Crystal record: Ti2WAl3 (R-3m)

This crystal was modelled from Hf2WAl3 (R-3m) by replacing Hf by Ti.

Method
We optimised the atoms and lattice with plane-wave r2SCAN, keeping the symmetry. For comparison we relaxed it with the hybrid HSE06.

Computing times, on virtual CPUs of a shared Intel Xeon server
Method | k-points | One run
r2SCAN | 9×9×9 | 58 s on 1 CPU
r2SCAN+SOC | 9×9×9 | 1.7 min on 1 CPU
HSE06 | 7×7×7 | 73 s on 2 CPUs
PBEsol+DMFT (w2dynamics) | 10×10×10 | not given
One run is the wall time to compute the 6-atom cell from scratch, at fixed geometry with those k-points, plus any analysis of its bands, orbitals and charges, which differs between methods. DMFT's k-points and times are for primitive cells, which can have fewer atoms, and one run covers its bands and all the iterations of its loop.

The plasma energy is the unscreened one, from the bands' slopes on the Fermi surface, which was sampled on a fine grid of its own, and not on the k-mesh. It is not the plasmon's energy, which is shifted by transitions between bands. Among metals that have been measured, Drude fits to optical data mostly come within 10% of such values for simple and noble metals. They are up to about 40% lower for transition metals and their compounds, and lower still for strongly correlated ones. The mean over directions is a root mean square, and can be far from the value in any one direction: here the values in the basal plane and along c differ by a factor of up to 1.5. Spin-orbit coupling can matter with W: in tests on metals with 5d elements, it lowered the plasma energy by 5% typically and 17% at most. The resistivity is only the part that phonons cause in a perfect, ordered crystal, by the Boltzmann equation with harmonic phonons and no thermal expansion. In tests, half of 74 compounds measured 1.1 to 2 times r2SCAN's value, or 1.2 to 2.1 times PBEsol's, in part from their defects. A quarter measured more, carbides often several times as much, and a few about a third less than was computed. Spin-orbit coupling is left out, and can matter with W: in tests with Ta, W, Re, Ir and Pt, leaving it out put the resistivity 4 to 36% low. The mean over directions is the inverse of the mean conductivity, and is near a polycrystal's value. HSE06 tends to make a metal's bands too wide and its moments too large, so a GGA is often nearer to measurement.

Structure
The crystal is trigonal (R-3m). Its primitive cell in POSCAR format:
Ti2WAl3
1.0
2.5589 1.4774 4.2775
-2.5589 1.4774 4.2775
0 -2.9548 4.2775
Al Ti W
3 2 1
Direct
0 0 0.5
0.5 0 0
0 0.5 0
0.3697 0.3697 0.3697
0.6303 0.6303 0.6303
0 0 0

Stability
At 0 K, r2SCAN finds no imaginary vibration in a supercell of 48 atoms.

Properties
Formation energy (eV/atom): r2SCAN gives −0.282, HSE06 gives −0.278
Volume per atom (Å³): r2SCAN gives 16.17, HSE06 gives 16.08
Resistivity from phonons at 300 K (mean over directions), in μΩ cm: r2SCAN gives 39.1
Drude plasma energy (mean over directions), in eV: r2SCAN gives 3.66

It has no band gap in r2SCAN, and the states at the Fermi level are mainly Ti d. It has none in HSE06 either. PBEsol in a DFT program disagrees on the resistivity from phonons at 300 K (mean over directions), giving 49.9 μΩ cm. Dynamical mean-field theory (PBEsol+DMFT in w2dynamics; U = 3.7 eV and J = 0.57 eV on Ti d) describes the paramagnet at 600 K. Such results depend on U and J. The paramagnet is a Fermi liquid. It has a mass enhancement of 1.2 and no large unscreened d moment.